Crystal record: La2Se3S (Imm2)

This crystal was derived from LaSe2 (Immm) by replacing 25% of the Se by S in an ordered pattern.

How was it computed?
The geometry is from r2SCAN (our DFT code, 500 eV cutoff) under symmetry constraints. Single-point runs followed with the hybrid HSE06 (VASP) and the hybrid HISS+SOC (our DFT code). Values from PBEsol (our DFT code) follow a separate relaxation.

Computing times, on virtual CPUs of a shared AMD EPYC server
Method | k-points | One run
r2SCAN (our DFT code) | 6×6×6 | 82 s on 1 CPU
PBEsol (our DFT code) | 6×6×6 | 44 s on 1 CPU
MN12-L (VASP) | 6×6×6 | not given
HSE06 (VASP) | 3×3×3 | not given
HISS+SOC (our DFT code) | 3×3×3 | 4 min on 2 CPUs
One run is the wall time to compute the 6-atom cell from scratch, at fixed geometry with those k-points, plus any analysis of its bands, orbitals and charges, which differs between methods.

The formation energy's elemental references include the S8 molecule. HISS is a doubly range-separated hybrid on PBE, with exact exchange only at middle range.

Where are the atoms?
The crystal is orthorhombic, Imm2 (No. 44), with a = 4.313 Å, b = 13.796 Å, c = 5.881 Å. Its sites are S 2a (0, 0, 0.680); Se 2a (0, 0, 0.297), 4d (0, 0.2949, 0.505); La 4d (0, 0.3504, 0.007). La has 2 S at 3.15 and 6 Se at 2.94 to 3.23 Å.

What does the calculation predict?
Property | Method and value
Band gap (eV) | r2SCAN gives 1.59, HSE06 gives 2.01, PBEsol gives 1.07, HISS+SOC gives 2.21
Formation energy (eV/atom) | r2SCAN gives −1.985, PBEsol gives −1.709
Volume per atom (Å³) | r2SCAN gives 29.16, PBEsol gives 27.72
Mean static permittivity | r2SCAN gives 15.4
Bulk modulus (GPa) | PBEsol gives 48
Long-wavelength refractive index | r2SCAN gives 2.51
Shear modulus (GPa) | PBEsol gives 21
Debye temperature from elasticity (K) | PBEsol gives 218

In r2SCAN the gap is nearly direct; the valence edge is mainly Se p; the conduction edge is mainly La d and Se p.

What is known of its stability?
At 0 K, r2SCAN finds no imaginary vibration at the zone centre. Its r2SCAN energy of mixing from LaSe2 and LaS2 in the Immm structure is +28 meV/atom.